Relaxed structures: PtPdTe2Se2

In PtPdTe2Se2, one Te atom in 8 (next to 1 Pd, 2 Pt and 1 Se) was replaced by P, Br or I. All runs used one cell of 24 atoms, in which the atoms and the lattice relaxed.

PtPdTe2Se2 (Pc), relaxed in PBEsol:
{"group": "Pc", "cell": {"a": 6.365, "b": 6.344, "c": 6.358, "beta": 90.64}, "sites": [["Pd", "2a", 0.4989, 0.2646, 0.0101], ["Pt", "2a", 0.9992, 0.263, 0.4898], ["Se", "2a", 0.1299, 0.3836, 0.1301], ["Se", "2a", 0.6303, 0.3791, 0.3753], ["Te", "2a", 0.3726, 0.1233, 0.6293], ["Te", "2a", 0.8691, 0.1216, 0.8654]]}

P substituting for Te (next to 1 Pd, 2 Pt and 1 Se) in PtPdTe2Se2 (Pc), 1 in 8, relaxed in PBEsol:
24
Lattice="6.3304 -0.0356 6.2609 -0.0312 6.259 6.2689 -0.0096 -6.3083 6.3182" pbc="T T T"
Se 0.666 -2.258 3.793
Te 2.341 0.779 3.91
Pd 3.141 1.645 6.339
Se 0.775 -3.915 7.137
Te 2.352 -0.825 7.068
Se 0.76 2.368 7.063
Se 3.988 -3.933 8.649
P 5.605 -0.868 8.631
Se 3.961 2.298 8.64
Pt 6.239 1.402 9.294
Pd 3.393 -1.606 9.381
Pt -0.019 1.637 9.359
Pd 3.096 4.563 9.493
Te 2.318 0.695 10.232
Se 0.798 -2.516 10.337
Te 5.487 -5.568 11.746
Te 5.455 0.69 11.724
Se 3.958 -2.405 11.762
Se 3.975 3.882 11.783
Pt 6.305 -1.73 12.474
Pd 3.115 1.638 12.619
Pt 6.256 4.652 12.686
Te 2.342 -0.804 13.409
Te 5.497 -0.877 14.906

Br substituting for Te (next to 1 Pd, 2 Pt and 1 Se) in PtPdTe2Se2 (Pc), 1 in 8, relaxed in PBEsol:
24
Lattice="6.3349 -0.0415 6.3371 -0.0318 6.3187 6.3407 0.0016 -6.3684 6.3904" pbc="T T T"
Te 2.349 0.78 3.966
Se 0.944 -2.574 4.145
Pd 3.134 1.648 6.404
Se 0.811 -3.943 7.219
Te 2.365 -0.84 7.163
Se 0.752 2.378 7.164
Br 5.449 -0.727 8.58
Se 3.962 2.373 8.734
Se 3.977 -3.982 8.777
Pt 6.311 1.652 9.453
Pd 3.134 -1.708 9.594
Pd 3.136 4.64 9.555
Se 0.819 -2.473 10.387
Te 2.34 0.735 10.355
Te 5.496 0.709 11.831
Te 5.535 -5.611 11.888
Se 3.966 -2.434 11.924
Se 3.972 3.875 11.9
Pt 6.293 4.604 12.592
Pt 6.315 -1.716 12.671
Pd 3.14 1.612 12.784
Te 2.334 -0.864 13.523
Te 5.509 -0.879 15.071
Pt 6.285 1.566 15.813

I substituting for Te (next to 1 Pd, 2 Pt and 1 Se) in PtPdTe2Se2 (Pc), 1 in 8, relaxed in PBEsol:
24
Lattice="6.3523 -0.0143 6.3443 -0.0311 6.3564 6.3744 -0.0194 -6.3733 6.3912" pbc="T T T"
Pt -0.007 1.726 3.142
Te 2.37 0.792 3.994
Se 0.976 -2.612 4.182
Pd 3.15 1.678 6.424
Se 0.8 -3.925 7.227
Te 2.334 -0.807 7.175
Se 0.77 2.407 7.196
I 5.47 -0.74 8.638
Se 3.968 -3.975 8.774
Se 3.973 2.429 8.755
Pd 3.098 -1.707 9.63
Pd 3.137 4.691 9.586
Se 0.77 -2.419 10.373
Te 2.329 0.773 10.38
Te 5.52 -5.591 11.871
Te 5.506 0.772 11.873
Se 3.979 3.924 11.931
Se 3.966 -2.419 11.951
Pt 6.32 4.652 12.605
Pt 6.312 -1.675 12.677
Pd 3.133 1.649 12.818
Te 2.327 -0.828 13.543
Te 5.489 -0.813 15.078
Pt 6.286 1.63 15.843
